Relaxed structures: Ti3Ga

One point defect at a time was put into Ti3Ga: Ti vacancy; Ti-on-Ga antisite. The perfect cell has 32 atoms. Its lattice was held, and the atoms relaxed.

Ti3Ga (Pm-3n), relaxed in r2SCAN+D3(BJ):
{"group": "Pm-3n", "cell": {"a": 5.018}, "sites": [["Ga", "2a", 0, 0, 0], ["Ti", "6d", 0, 0.25, 0.5]]}

A neutral Ti vacancy in Ti3Ga (Pm-3n), 32-atom cell, relaxed in r2SCAN:
{"group": "I-4m2", "cell": {"a": 10.109, "c": 10.109}, "sites": [["Ga", "8i", 0, 0.2469, 0.8767], ["Ga", "8i", 0, 0.2526, 0.3767], ["Ti", "2a", 0, 0, 0], ["Ti", "2b", 0, 0, 0.5], ["Ti", "2c", 0, 0.5, 0.25], ["Ti", "4e", 0, 0, 0.2474], ["Ti", "4f", 0, 0.5, 0.5181], ["Ti", "16j", 0.125, 0.2473, 0.627], ["Ti", "16j", 0.1253, 0.2531, 0.123]]}

A neutral Ti vacancy in Ti3Ga (Pm-3n), 32-atom cell, relaxed in PBEsol:
{"group": "I-4m2", "cell": {"a": 10.011, "c": 10.011}, "sites": [["Ga", "8i", 0, 0.247, 0.8763], ["Ga", "8i", 0, 0.2525, 0.3768], ["Ti", "2a", 0, 0, 0], ["Ti", "2b", 0, 0, 0.5], ["Ti", "2c", 0, 0.5, 0.25], ["Ti", "4e", 0, 0, 0.2477], ["Ti", "4f", 0, 0.5, 0.5179], ["Ti", "16j", 0.125, 0.253, 0.1232], ["Ti", "16j", 0.1251, 0.2475, 0.6267]]}

A neutral Ti vacancy in Ti3Ga (Pm-3n), 32-atom cell, relaxed in r2SCAN+D3(BJ):
{"group": "I-4m2", "cell": {"a": 10.036, "c": 10.036}, "sites": [["Ga", "8i", 0, 0.2471, 0.3764], ["Ga", "8i", 0, 0.2527, 0.8769], ["Ti", "2a", 0, 0, 0], ["Ti", "2b", 0, 0, 0.5], ["Ti", "2d", 0, 0.5, 0.75], ["Ti", "4e", 0, 0, 0.2526], ["Ti", "4f", 0, 0.5, 0.0196], ["Ti", "16j", 0.1249, 0.2476, 0.1272], ["Ti", "16j", 0.1252, 0.2531, 0.6231]]}

A neutral Ti-on-Ga antisite in Ti3Ga (Pm-3n), 32-atom cell, relaxed in r2SCAN:
{"group": "Im-3", "cell": {"a": 10.109}, "sites": [["Ga", "6b", 0, 0, 0.5], ["Ga", "8c", 0.25, 0.25, 0.25], ["Ti", "2a", 0, 0, 0], ["Ti", "24g", 0, 0.1289, 0.2456], ["Ti", "24g", 0, 0.3787, 0.2517]]}

A neutral Ti-on-Ga antisite in Ti3Ga (Pm-3n), 32-atom cell, relaxed in PBEsol:
{"group": "Im-3", "cell": {"a": 10.011}, "sites": [["Ga", "6b", 0, 0, 0.5], ["Ga", "8c", 0.25, 0.25, 0.25], ["Ti", "2a", 0, 0, 0], ["Ti", "24g", 0, 0.1285, 0.2463], ["Ti", "24g", 0, 0.3782, 0.2518]]}

A neutral Ti-on-Ga antisite in Ti3Ga (Pm-3n), 32-atom cell, relaxed in r2SCAN+D3(BJ):
{"group": "Im-3", "cell": {"a": 10.036}, "sites": [["Ga", "6b", 0, 0, 0.5], ["Ga", "8c", 0.25, 0.25, 0.25], ["Ti", "2a", 0, 0, 0], ["Ti", "24g", 0, 0.129, 0.246], ["Ti", "24g", 0, 0.3786, 0.2516]]}
